Relaxed structures: InGa7N8

One point defect at a time was put into InGa7N8: N vacancy (site 3 of 8); N vacancy (site 7 of 8); In-on-Ga antisite (site 7 of 7). The perfect cell has 48 atoms. Its lattice was held, and the atoms relaxed.

InGa7N8 (P3m1), relaxed in LDA (VASP):
{"group": "P3m1", "cell": {"a": 3.194, "c": 20.937}, "sites": [["Ga", "1b", "1/3", "2/3", 0.1278], ["Ga", "1b", "1/3", "2/3", 0.3723], ["Ga", "1b", "1/3", "2/3", 0.6166], ["Ga", "1b", "1/3", "2/3", 0.8833], ["Ga", "1c", "2/3", "1/3", 0.0056], ["Ga", "1c", "2/3", "1/3", 0.25], ["Ga", "1c", "2/3", "1/3", 0.4945], ["In", "1c", "2/3", "1/3", 0.7508], ["N", "1b", "1/3", "2/3", 0.2202], ["N", "1b", "1/3", "2/3", 0.4646], ["N", "1b", "1/3", "2/3", 0.7077], ["N", "1b", "1/3", "2/3", 0.9758], ["N", "1c", "2/3", "1/3", 0.0979], ["N", "1c", "2/3", "1/3", 0.3424], ["N", "1c", "2/3", "1/3", 0.5869], ["N", "1c", "2/3", "1/3", 0.8537]]}

A neutral N vacancy (site 3 of 8) in InGa7N8 (P3m1), 48-atom cell, spin-polarized, relaxed in LDA (VASP):
{"group": "P31m", "cell": {"a": 5.533, "c": 20.937}, "sites": [["Ga", "1a", 0, 0, 0.1278], ["Ga", "1a", 0, 0, 0.3778], ["Ga", "1a", 0, 0, 0.6172], ["Ga", "1a", 0, 0, 0.8832], ["Ga", "2b", "1/3", "2/3", 0.1285], ["Ga", "2b", "1/3", "2/3", 0.3721], ["Ga", "2b", "1/3", "2/3", 0.615], ["Ga", "2b", "1/3", "2/3", 0.8834], ["Ga", "3c", 0, 0.6665, 0.0058], ["Ga", "3c", 0, 0.6691, 0.2507], ["Ga", "3c", 0, 0.6718, 0.4928], ["In", "3c", 0, 0.6652, 0.7505], ["N", "1a", 0, 0, 0.2204], ["N", "1a", 0, 0, 0.7075], ["N", "1a", 0, 0, 0.9762], ["N", "2b", "1/3", "2/3", 0.2216], ["N", "2b", "1/3", "2/3", 0.464], ["N", "2b", "1/3", "2/3", 0.7057], ["N", "2b", "1/3", "2/3", 0.9762], ["N", "3c", 0, 0.6663, 0.0988], ["N", "3c", 0, 0.6664, 0.8536], ["N", "3c", 0, 0.6697, 0.5848], ["N", "3c", 0, 0.6699, 0.3437]]}

A neutral N vacancy (site 7 of 8) in InGa7N8 (P3m1), 48-atom cell, relaxed in LDA (VASP):
{"group": "P31m", "cell": {"a": 5.533, "c": 20.937}, "sites": [["Ga", "1a", 0, 0, 0.1281], ["Ga", "1a", 0, 0, 0.3718], ["Ga", "1a", 0, 0, 0.6169], ["Ga", "1a", 0, 0, 0.8883], ["Ga", "2b", "1/3", "2/3", 0.1261], ["Ga", "2b", "1/3", "2/3", 0.372], ["Ga", "2b", "1/3", "2/3", 0.6172], ["Ga", "2b", "1/3", "2/3", 0.8841], ["Ga", "3c", 0, 0.666, 0.2494], ["Ga", "3c", 0, 0.6666, 0.4946], ["Ga", "3c", 0, 0.6754, 0.004], ["In", "3c", 0, 0.6679, 0.7518], ["N", "1a", 0, 0, 0.22], ["N", "1a", 0, 0, 0.4643], ["N", "1a", 0, 0, 0.7078], ["N", "2b", "1/3", "2/3", 0.2187], ["N", "2b", "1/3", "2/3", 0.4643], ["N", "2b", "1/3", "2/3", 0.7084], ["N", "2b", "1/3", "2/3", 0.9762], ["N", "3c", 0, 0.6663, 0.3417], ["N", "3c", 0, 0.6665, 0.5869], ["N", "3c", 0, 0.6694, 0.0968], ["N", "3c", 0, 0.6695, 0.8557]]}

A neutral In-on-Ga antisite (site 7 of 7) in InGa7N8 (P3m1), 48-atom cell, relaxed in LDA (VASP):
{"group": "P31m", "cell": {"a": 5.533, "c": 20.937}, "sites": [["Ga", "1a", 0, 0, 0.2508], ["Ga", "1a", 0, 0, 0.4944], ["Ga", "2b", "1/3", "2/3", 0.0056], ["Ga", "2b", "1/3", "2/3", 0.252], ["Ga", "2b", "1/3", "2/3", 0.4946], ["Ga", "3c", 0, 0.3323, 0.6159], ["Ga", "3c", 0, 0.333, 0.3731], ["Ga", "3c", 0, 0.3363, 0.1301], ["Ga", "3c", 0, 0.3393, 0.8811], ["In", "1a", 0, 0, 0.0044], ["In", "1a", 0, 0, 0.7514], ["In", "2b", "1/3", "2/3", 0.7484], ["N", "1a", 0, 0, 0.105], ["N", "1a", 0, 0, 0.3431], ["N", "1a", 0, 0, 0.5863], ["N", "1a", 0, 0, 0.8546], ["N", "2b", "1/3", "2/3", 0.0985], ["N", "2b", "1/3", "2/3", 0.3438], ["N", "2b", "1/3", "2/3", 0.5867], ["N", "2b", "1/3", "2/3", 0.8504], ["N", "3c", 0, 0.3304, 0.7067], ["N", "3c", 0, 0.3333, 0.4651], ["N", "3c", 0, 0.3354, 0.2221], ["N", "3c", 0, 0.3597, 0.9727]]}
